Relaxed structures: GaSe

In GaSe, one Se atom in 16 was replaced by Ag, Sn or Pt. All runs used one cell of 32 atoms, in which the atoms and the lattice relaxed.

Ag substituting for Se in GaSe (P63/mmc), 1 in 16, spin-polarized, relaxed in r2SCAN+D3(BJ) (VASP):
{"group": "P3m1", "cell": {"a": 7.502, "c": 15.846}, "sites": [["Ag", "1a", 0, 0, 0.5697], ["Ga", "1a", 0, 0, 0.1751], ["Ga", "1a", 0, 0, 0.3276], ["Ga", "1c", "2/3", "1/3", 0.6699], ["Ga", "1c", "2/3", "1/3", 0.8226], ["Ga", "3d", 0.0014, 0.5007, 0.1789], ["Ga", "3d", 0.1588, 0.3176, 0.6686], ["Ga", "3d", 0.1648, 0.3296, 0.8228], ["Ga", "3d", 0.5002, 0.0004, 0.3327], ["Se", "1a", 0, 0, 0.8992], ["Se", "1c", "2/3", "1/3", 0.107], ["Se", "1c", "2/3", "1/3", 0.4047], ["Se", "3d", 0.002, 0.501, 0.5995], ["Se", "3d", 0.1639, 0.3279, 0.4054], ["Se", "3d", 0.1677, 0.3355, 0.1048], ["Se", "3d", 0.5001, 0.0001, 0.8953]]}

Ag substituting for Se in GaSe (P63/mmc), 1 in 16, spin-polarized, relaxed in rev-vdW-DF2 (VASP):
{"group": "P3m1", "cell": {"a": 7.575, "c": 15.875}, "sites": [["Ag", "1a", 0, 0, 0.5672], ["Ga", "1a", 0, 0, 0.1741], ["Ga", "1a", 0, 0, 0.3276], ["Ga", "1c", "2/3", "1/3", 0.6694], ["Ga", "1c", "2/3", "1/3", 0.8231], ["Ga", "3d", 0.0014, 0.5007, 0.1782], ["Ga", "3d", 0.1577, 0.3153, 0.668], ["Ga", "3d", 0.1642, 0.3284, 0.8237], ["Ga", "3d", 0.5001, 0.0002, 0.3331], ["Se", "1a", 0, 0, 0.9023], ["Se", "1c", "2/3", "1/3", 0.1049], ["Se", "1c", "2/3", "1/3", 0.4063], ["Se", "3d", 0.0025, 0.5012, 0.5982], ["Se", "3d", 0.1635, 0.3271, 0.4072], ["Se", "3d", 0.1679, 0.3357, 0.1026], ["Se", "3d", 0.5002, 0.0003, 0.8972]]}

Sn substituting for Se in GaSe (P63/mmc), 1 in 16, relaxed in r2SCAN+D3(BJ) (VASP):
{"group": "P3m1", "cell": {"a": 7.486, "c": 16.492}, "sites": [["Ga", "1a", 0, 0, 0.1718], ["Ga", "1a", 0, 0, 0.3191], ["Ga", "1c", "2/3", "1/3", 0.6814], ["Ga", "1c", "2/3", "1/3", 0.8296], ["Ga", "3d", 0.1595, 0.319, 0.6842], ["Ga", "3d", 0.1671, 0.3341, 0.8315], ["Ga", "3d", 0.5003, 0.0006, 0.1716], ["Ga", "3d", 0.5006, 0.0012, 0.3189], ["Se", "1a", 0, 0, 0.9022], ["Se", "1c", "2/3", "1/3", 0.1011], ["Se", "1c", "2/3", "1/3", 0.3905], ["Se", "3d", 0.0022, 0.5011, 0.6124], ["Se", "3d", 0.1667, 0.3334, 0.1016], ["Se", "3d", 0.1672, 0.3345, 0.3891], ["Se", "3d", 0.5009, 0.0018, 0.9017], ["Sn", "1a", 0, 0, 0.5716]]}

Sn substituting for Se in GaSe (P63/mmc), 1 in 16, relaxed in rev-vdW-DF2 (VASP):
{"group": "P3m1", "cell": {"a": 7.55, "c": 16.463}, "sites": [["Ga", "1a", 0, 0, 0.1716], ["Ga", "1a", 0, 0, 0.3204], ["Ga", "1c", "2/3", "1/3", 0.6791], ["Ga", "1c", "2/3", "1/3", 0.8289], ["Ga", "3d", 0.1577, 0.3154, 0.6827], ["Ga", "3d", 0.167, 0.334, 0.8318], ["Ga", "3d", 0.5004, 0.0008, 0.1716], ["Ga", "3d", 0.5009, 0.0019, 0.3205], ["Se", "1a", 0, 0, 0.9044], ["Se", "1c", "2/3", "1/3", 0.0994], ["Se", "1c", "2/3", "1/3", 0.3941], ["Se", "3d", 0.0029, 0.5015, 0.6095], ["Se", "3d", 0.1668, 0.3336, 0.1], ["Se", "3d", 0.1672, 0.3344, 0.3923], ["Se", "3d", 0.5012, 0.0025, 0.9034], ["Sn", "1a", 0, 0, 0.5671]]}

Pt substituting for Se in GaSe (P63/mmc), 1 in 16, relaxed in r2SCAN+D3(BJ) (VASP):
{"group": "P3m1", "cell": {"a": 7.485, "c": 15.794}, "sites": [["Ga", "1a", 0, 0, 0.1757], ["Ga", "1a", 0, 0, 0.3287], ["Ga", "1c", "2/3", "1/3", 0.6687], ["Ga", "1c", "2/3", "1/3", 0.8214], ["Ga", "3d", 0.0002, 0.5001, 0.333], ["Ga", "3d", 0.0014, 0.5007, 0.1788], ["Ga", "3d", 0.1549, 0.3098, 0.6674], ["Ga", "3d", 0.1629, 0.3258, 0.8218], ["Pt", "1a", 0, 0, 0.5808], ["Se", "1a", 0, 0, 0.901], ["Se", "1c", "2/3", "1/3", 0.1062], ["Se", "1c", "2/3", "1/3", 0.405], ["Se", "3d", 0.0013, 0.5007, 0.8936], ["Se", "3d", 0.0014, 0.5007, 0.599], ["Se", "3d", 0.164, 0.328, 0.4062], ["Se", "3d", 0.1676, 0.3351, 0.1044]]}

Pt substituting for Se in GaSe (P63/mmc), 1 in 16, relaxed in rev-vdW-DF2 (VASP):
{"group": "P3m1", "cell": {"a": 7.556, "c": 15.795}, "sites": [["Ga", "1a", 0, 0, 0.1746], ["Ga", "1a", 0, 0, 0.3287], ["Ga", "1c", "2/3", "1/3", 0.6677], ["Ga", "1c", "2/3", "1/3", 0.8216], ["Ga", "3d", 0.0008, 0.5004, 0.3342], ["Ga", "3d", 0.0016, 0.5008, 0.1785], ["Ga", "3d", 0.1544, 0.3087, 0.6664], ["Ga", "3d", 0.1628, 0.3257, 0.8223], ["Pt", "1a", 0, 0, 0.5784], ["Se", "1a", 0, 0, 0.9032], ["Se", "1c", "2/3", "1/3", 0.1043], ["Se", "1c", "2/3", "1/3", 0.4072], ["Se", "3d", 0.0011, 0.5005, 0.8955], ["Se", "3d", 0.0017, 0.5008, 0.5969], ["Se", "3d", 0.1632, 0.3263, 0.4089], ["Se", "3d", 0.1678, 0.3356, 0.1022]]}
